Relaxed structures: Sn2Si3C4Ge

One point defect at a time was put into Sn2Si3C4Ge: Ge-on-Si antisite (site 2 of 3); Ge-on-Sn antisite (next to 3 C and 1 Ge). The perfect cell has 30 atoms. Its lattice was held, and the atoms relaxed.

Sn2Si3C4Ge (Cm), relaxed in PBE (Quantum ESPRESSO):
{"group": "Cm", "cell": {"a": 11.11, "b": 3.255, "c": 8.912, "beta": 118.04}, "sites": [["C", "2a", 0.0393, 0, 0.0477], ["C", "2a", 0.0868, 0.5, 0.3735], ["C", "2a", 0.3104, 0.5, 0.2475], ["C", "2a", 0.3716, 0, 0.5519], ["Ge", "2a", 0.1964, 0, 0.7579], ["Si", "2a", 0.1166, 0.5, 0.169], ["Si", "2a", 0.1839, 0, 0.4836], ["Si", "2a", 0.4034, 0, 0.3609], ["Sn", "2a", 0.3324, 0.5, 0.0171], ["Sn", "2a", 0.4593, 0.5, 0.7408]]}

A neutral Ge-on-Si antisite (site 2 of 3) in Sn2Si3C4Ge (Cm), 30-atom cell, relaxed in PBE (Quantum ESPRESSO):
30
Lattice="-5.5548 -4.882 0.0568 -5.5548 4.882 0.0568 4.1093 0 -7.9082" pbc="T T T"
Sn -3.41 -1.734 -7.794
Sn -3.41 1.734 -7.794
Sn 2.235 0 -7.575
C -1.232 -1.635 -7.525
C -1.232 1.635 -7.525
C -6.717 0 -7.384
Si -0.862 0 -6.567
Si -0.843 -3.248 -6.533
Si -0.843 3.248 -6.533
C -4.57 -1.692 -5.933
C 0.945 0 -5.872
C -4.57 1.692 -5.933
Si -4.007 -3.249 -4.974
Ge -3.992 0 -4.979
Si -4.007 3.249 -4.974
C -2.021 -3.253 -4.905
C -1.921 0 -4.934
C -2.021 3.253 -4.905
Si -1.358 -1.641 -4.066
Si -1.358 1.641 -4.066
Si -7.002 0 -3.941
C -5.122 -3.226 -3.457
C -5.122 3.226 -3.457
C -5.225 0 -3.373
Sn -4.895 -1.641 -1.952
Sn 0.56 0 -2.045
Sn -4.895 1.641 -1.952
Ge -2.348 -1.351 -1.927
Ge -2.348 1.351 -1.927
Ge -8.004 0 -1.772

A neutral Ge-on-Sn antisite (next to 3 C and 1 Ge) in Sn2Si3C4Ge (Cm), 30-atom cell, relaxed in PBE (Quantum ESPRESSO):
30
Lattice="-5.5548 -4.882 0.0568 -5.5548 4.882 0.0568 4.1093 0 -7.9082" pbc="T T T"
Sn 2.132 -0.047 -7.855
Sn -3.423 -1.58 -7.798
C -1.238 -1.613 -7.521
C -6.793 -0.014 -7.464
Sn -3.242 1.627 -7.544
C -1.135 1.627 -7.316
Si -0.866 -3.255 -6.57
Si -0.828 0.003 -6.493
Si -0.828 3.252 -6.493
C -4.54 -1.612 -5.89
C 1.015 -0.016 -5.947
C -4.589 1.627 -5.862
Si -4.005 -3.255 -4.997
Si -3.994 -0.011 -4.982
Si -3.994 3.266 -4.982
C -2.002 -3.255 -4.934
C -2.018 -0.014 -4.862
C -2.018 3.269 -4.862
Si -1.38 -1.634 -4.046
Si -6.935 0.007 -3.989
Si -1.421 1.627 -3.971
C -5.122 0.034 -3.473
C -5.122 3.221 -3.473
C -5.164 -3.255 -3.424
Ge -5.03 1.627 -2.225
Sn -4.881 -1.58 -1.977
Sn 0.673 -0.047 -2.034
Ge -2.34 -1.894 -1.886
Ge -2.613 1.627 -1.875
Ge -7.895 0.267 -1.829
